PdPt3P2Te6 (C2/m)

This crystal was modelled from Pd2BiTe3 (P-3m1) by replacing Bi by As, then replacing As by P, then replacing 75% of the Pd by Pt in an ordered pattern.

r2SCAN: meta-GGA DFT (our DFT code), gave the structure
HSE06: hybrid DFT (our DFT code), at the r2SCAN geometry
PBEsol: plane-wave DFT (our DFT code), relaxed for itself
MACE-MPA-0: machine-learned potential, relaxed for itself

Computing times, on virtual CPUs of a shared AMD EPYC server
Method | k-points | One run
r2SCAN (our DFT code) | 5×5×6 | 2.4 min on 1 CPU
r2SCAN (VASP) | 5×5×6 | not given
PBEsol (our DFT code) | 5×5×6 | 80 s on 1 CPU
r2SCAN-L (VASP) | 5×5×6 | not given
r2SCAN+D3(BJ)-ATM (our DFT code) | 5×5×6 | 73 s on 1 CPU
HSE06 (our DFT code) | 5×5×6 | 73 s on 8 CPUs
HSE12 (our DFT code) | 5×5×6 | 80 s on 8 CPUs
MACE-MPA-0 | n/a | under 1 s on 1 CPU
One run is the wall time to compute the 12-atom cell from scratch, at fixed geometry with those k-points, plus any analysis of its bands, orbitals and charges, which differs between methods.

The formation energy's elemental references include orthorhombic P. HSE06 tends to make a metal's bands too wide and its moments too large, so a GGA is often nearer to measurement. The density of states is a broadened average over interpolated bands, and can be 20% or more from the value at the Fermi level itself.

Monoclinic, C2/m (No. 12), with a = 13.780 Å, b = 7.899 Å, c = 5.214 Å, β = 90.3°
Pt 2a (0, 0, 0), 4e (1/4, 1/4, 0)
Pd 2b (0, 1/2, 0)
Te 8j (0.4155, 0.248, 0.266), 4i (0.1683, 0, 0.270)
P 4i (0.6687, 0, 0.184)

At 0 K, MACE-MPA-0 finds no imaginary vibration in a supercell of 24 atoms. Its r2SCAN energy of mixing from Pd2PTe3 and Pt2PTe3 in the P-3m1 structure is +4 meV/atom.

Method | Formation energy (eV/atom) | Volume per atom (Å³) | Bulk modulus (GPa) | Density of states within 0.4 eV of E_F (states/eV per atom)
r2SCAN | −0.292 | 23.65 | n/a | 0.34
HSE06 | n/a | n/a | n/a | 0.26
PBEsol | −0.300 | 22.37 | n/a | 0.35
MACE-MPA-0 | −0.293 | 24.59 | 39 | n/a

It has no band gap in r2SCAN. It has none in HSE06 or HSE12 either.